Relaxed structures: Sr3Cr2O8

One point defect at a time was put into Sr3Cr2O8: Sr vacancy (8-fold site); Sr vacancy (10-fold site). The perfect cell has 26 atoms. Its lattice was held, and the atoms relaxed.

A neutral Sr vacancy (8-fold site) in Sr3Cr2O8 (C2), 26-atom cell, spin-polarized, relaxed in r2SCAN (doubtful: the cell, or its vacuum, may be too small for this result):
{"group": "C2", "cell": {"a": 9.633, "b": 5.556, "c": 13.829, "beta": 103.56}, "sites": [["Cr", "4c", 0.2023, 0.9535, 0.1089], ["Cr", "4c", 0.2042, 0.4631, 0.6132], ["O", "4c", 0.117, 0.431, 0.8487], ["O", "4c", 0.122, 0.9903, 0.3427], ["O", "4c", 0.1243, 0.7243, 0.1591], ["O", "4c", 0.127, 0.6864, 0.6595], ["O", "4c", 0.1465, 0.2179, 0.1473], ["O", "4c", 0.1524, 0.2096, 0.6551], ["O", "4c", 0.1585, 0.9011, 0.986], ["O", "4c", 0.1635, 0.4699, 0.4929], ["Sr", "2a", 0, 0.4932, 0], ["Sr", "4c", 0.1025, 0.9599, 0.8059], ["Sr", "4c", 0.1036, 0.4601, 0.3117]]}

A neutral Sr vacancy (8-fold site) in Sr3Cr2O8 (C2), 26-atom cell, spin-polarized, relaxed in PBEsol (doubtful: the cell, or its vacuum, may be too small for this result):
{"group": "C2", "cell": {"a": 9.56, "b": 5.512, "c": 13.751, "beta": 103.43}, "sites": [["Cr", "4c", 0.2028, 0.9515, 0.1092], ["Cr", "4c", 0.2047, 0.4635, 0.6141], ["O", "4c", 0.1162, 0.4492, 0.8477], ["O", "4c", 0.1192, 0.9677, 0.3409], ["O", "4c", 0.1328, 0.2067, 0.1467], ["O", "4c", 0.135, 0.7078, 0.1582], ["O", "4c", 0.1383, 0.7023, 0.6609], ["O", "4c", 0.1402, 0.2188, 0.6574], ["O", "4c", 0.1597, 0.9138, 0.9847], ["O", "4c", 0.164, 0.4693, 0.4927], ["Sr", "2a", 0, 0.4868, 0], ["Sr", "4c", 0.1016, 0.9606, 0.8054], ["Sr", "4c", 0.1043, 0.459, 0.3137]]}

A neutral Sr vacancy (10-fold site) in Sr3Cr2O8 (C2), 26-atom cell, spin-polarized, relaxed in r2SCAN (doubtful: the cell, or its vacuum, may be too small for this result):
25
Lattice="5.556 0.0057 0.0115 -2.783 4.8136 -0.0001 -2.8042 -1.5922 13.4359" pbc="T T T"
Sr -0.085 0.173 0.009
O 2.376 1.394 0.156
Cr -0.22 3.187 1.473
O 1.123 4.03 1.881
O -1.559 3.961 1.997
O -0.157 1.692 2.123
Sr -0.279 -0.054 3.925
O 2.461 -0.036 4.732
O -1.544 2.41 4.713
O 1.143 2.551 4.926
Cr -0.281 3.252 5.331
O -0.442 0.158 6.485
Sr 2.686 1.561 6.776
O -0.472 3.331 6.969
Cr -0.244 0.045 8.152
O -3.176 3.245 8.687
O 1.213 0.692 8.753
O -1.516 0.973 8.823
Sr -0.237 3.234 9.401
Sr -3.022 1.644 10.802
O -1.677 -0.636 11.307
O 1.068 -0.917 11.408
O -0.068 1.62 11.478
Cr -0.246 0.01 11.991
O -3.122 1.397 13.266

A neutral Sr vacancy (10-fold site) in Sr3Cr2O8 (C2), 26-atom cell, spin-polarized, relaxed in PBEsol (doubtful: the cell, or its vacuum, may be too small for this result):
25
Lattice="5.5116 0.0056 0.0114 -2.7607 4.777 -0.0046 -2.7819 -1.5928 13.3692" pbc="T T T"
Sr -0.126 0.201 0.035
O 2.452 1.394 0.153
Cr -0.205 3.172 1.451
O -1.564 3.942 1.945
O 1.127 4.028 1.88
O -0.138 1.678 2.111
Sr -0.259 -0.055 3.908
O 2.331 -0.027 4.735
O -1.49 2.289 4.653
O 1.191 2.608 4.919
Cr -0.292 3.212 5.306
O -0.432 0.129 6.466
Sr 2.683 1.57 6.709
O -0.532 3.245 6.954
Cr -0.257 0.034 8.126
O 1.176 0.746 8.699
O -3.133 3.209 8.677
O -1.555 0.905 8.805
Sr -0.239 3.186 9.322
Sr -3.013 1.613 10.751
O 1.095 -0.873 11.314
O -1.644 -0.699 11.258
O -0.123 1.611 11.427
Cr -0.24 -0.009 11.913
O -3.039 1.358 13.169
